Relaxed structures: SrPdP6

In SrPdP6, every Pd atom was replaced by Ni or Pt. Each began in the structure of SrPdP6, and the atoms and the lattice relaxed within its symmetry.

SrPdP6 (C2/m), relaxed in PBEsol (Quantum ESPRESSO):
{"group": "C2/m", "cell": {"a": 7.944, "b": 8.053, "c": 5.967, "beta": 120.74}, "sites": [["P", "4i", 0.0116, 0.5, 0.1955], ["P", "8j", 0.2417, 0.3037, 0.3216], ["Pd", "2c", 0, 0, 0.5], ["Sr", "2a", 0, 0, 0]]}

SrPdP6 (C2/m), relaxed in AM05 (VASP):
{"group": "C2/m", "cell": {"a": 8.145, "b": 8.028, "c": 6.08, "beta": 122.4}, "sites": [["P", "4i", 0.0143, 0.5, 0.1931], ["P", "8j", 0.2428, 0.3045, 0.326], ["Pd", "2c", 0, 0, 0.5], ["Sr", "2a", 0, 0, 0]]}

SrPdP6 (C2/m), relaxed in SOGGA (VASP):
{"group": "C2/m", "cell": {"a": 7.792, "b": 8.055, "c": 5.892, "beta": 120.05}, "sites": [["P", "4i", 0.0085, 0.5, 0.1957], ["P", "8j", 0.2409, 0.3041, 0.3197], ["Pd", "2c", 0, 0, 0.5], ["Sr", "2a", 0, 0, 0]]}

SrPdP6 (C2/m), relaxed in sX-LDA (VASP):
{"group": "C2/m", "cell": {"a": 7.936, "b": 8.014, "c": 5.947, "beta": 121.08}, "sites": [["P", "4i", 0.0162, 0.5, 0.1971], ["P", "8j", 0.2426, 0.3036, 0.324], ["Pd", "2c", 0, 0, 0.5], ["Sr", "2a", 0, 0, 0]]}

SrPdP6 (C2/m), relaxed in WC (SIESTA):
{"group": "C2/m", "cell": {"a": 7.853, "b": 8.102, "c": 5.949, "beta": 119.59}, "sites": [["P", "4i", 0.0103, 0.5, 0.1975], ["P", "8j", 0.2416, 0.3022, 0.3191], ["Pd", "2c", 0, 0, 0.5], ["Sr", "2a", 0, 0, 0]]}

SrNiP6 (C2/m), relaxed in PBEsol (Quantum ESPRESSO):
{"group": "C2/m", "cell": {"a": 7.426, "b": 8.002, "c": 5.785, "beta": 118.29}, "sites": [["Ni", "2c", 0, 0, 0.5], ["P", "4i", 0.0038, 0.5, 0.1968], ["P", "8j", 0.2476, 0.1897, 0.6734], ["Sr", "2a", 0, 0, 0]]}

SrNiP6 (C2/m), relaxed in SOGGA (VASP):
{"group": "C2/m", "cell": {"a": 7.327, "b": 7.982, "c": 5.698, "beta": 117.6}, "sites": [["Ni", "2c", 0, 0, 0.5], ["P", "4i", 0.0017, 0.5, 0.1987], ["P", "8j", 0.248, 0.1892, 0.6751], ["Sr", "2a", 0, 0, 0]]}

SrNiP6 (C2/m), relaxed in WC (SIESTA):
{"group": "C2/m", "cell": {"a": 7.397, "b": 8.031, "c": 5.771, "beta": 117.47}, "sites": [["Ni", "2c", 0, 0, 0.5], ["P", "4i", 0.0037, 0.5, 0.1993], ["P", "8j", 0.2466, 0.1904, 0.675], ["Sr", "2a", 0, 0, 0]]}

SrPtP6 (C2/m), relaxed in PBEsol (Quantum ESPRESSO):
{"group": "C2/m", "cell": {"a": 8.026, "b": 8.036, "c": 6.043, "beta": 121.58}, "sites": [["P", "4i", 0.0101, 0.5, 0.1921], ["P", "8j", 0.2425, 0.3045, 0.3237], ["Pt", "2c", 0, 0, 0.5], ["Sr", "2a", 0, 0, 0]]}

SrPtP6 (C2/m), relaxed in AM05 (VASP):
{"group": "C2/m", "cell": {"a": 8.199, "b": 8.015, "c": 6.135, "beta": 122.87}, "sites": [["P", "4i", 0.0132, 0.5, 0.1907], ["P", "8j", 0.2436, 0.3051, 0.3273], ["Pt", "2c", 0, 0, 0.5], ["Sr", "2a", 0, 0, 0]]}

SrPtP6 (C2/m), relaxed in SOGGA (VASP):
{"group": "C2/m", "cell": {"a": 7.909, "b": 8.04, "c": 5.976, "beta": 121.1}, "sites": [["P", "4i", 0.0072, 0.5, 0.1919], ["P", "8j", 0.2413, 0.305, 0.3219], ["Pt", "2c", 0, 0, 0.5], ["Sr", "2a", 0, 0, 0]]}

SrPtP6 (C2/m), relaxed in sX-LDA (VASP):
{"group": "C2/m", "cell": {"a": 8.027, "b": 7.988, "c": 6.026, "beta": 121.86}, "sites": [["P", "4i", 0.015, 0.5, 0.1938], ["P", "8j", 0.2433, 0.3043, 0.326], ["Pt", "2c", 0, 0, 0.5], ["Sr", "2a", 0, 0, 0]]}

SrPtP6 (C2/m), relaxed in WC (SIESTA):
{"group": "C2/m", "cell": {"a": 7.939, "b": 8.094, "c": 6.028, "beta": 120.54}, "sites": [["P", "4i", 0.0085, 0.5, 0.1936], ["P", "8j", 0.2419, 0.3031, 0.3212], ["Pt", "2c", 0, 0, 0.5], ["Sr", "2a", 0, 0, 0]]}

SrNiP6 (C2/m), held on the lattice of SrPdP6, relaxed in r2SCAN (VASP):
{"group": "C2/m", "cell": {"a": 8.309, "b": 8.049, "c": 6.171, "beta": 122.85}, "sites": [["Ni", "2c", 0, 0, 0.5], ["P", "4i", 0.0256, 0.5, 0.1976], ["P", "8j", 0.2431, 0.1889, 0.6593], ["Sr", "2a", 0, 0, 0]]}

SrNiP6 (C2/m), held on the lattice of SrPdP6, relaxed in PBEsol (Quantum ESPRESSO):
{"group": "C2/m", "cell": {"a": 7.942, "b": 8.053, "c": 5.967, "beta": 120.73}, "sites": [["Ni", "2c", 0, 0, 0.5], ["P", "4i", 0.0148, 0.5, 0.1972], ["P", "8j", 0.2448, 0.1876, 0.6659], ["Sr", "2a", 0, 0, 0]]}

SrNiP6 (C2/m), held on the lattice of SrPdP6, relaxed in SOGGA (VASP):
{"group": "C2/m", "cell": {"a": 7.789, "b": 8.055, "c": 5.894, "beta": 120.04}, "sites": [["Ni", "2c", 0, 0, 0.5], ["P", "4i", 0.011, 0.5, 0.197], ["P", "8j", 0.2457, 0.187, 0.6676], ["Sr", "2a", 0, 0, 0]]}

SrNiP6 (C2/m), held on the lattice of SrPdP6, relaxed in WC (SIESTA):
{"group": "C2/m", "cell": {"a": 7.852, "b": 8.103, "c": 5.951, "beta": 119.59}, "sites": [["Ni", "2c", 0, 0, 0.5], ["P", "4i", 0.0135, 0.5, 0.199], ["P", "8j", 0.244, 0.1885, 0.6681], ["Sr", "2a", 0, 0, 0]]}
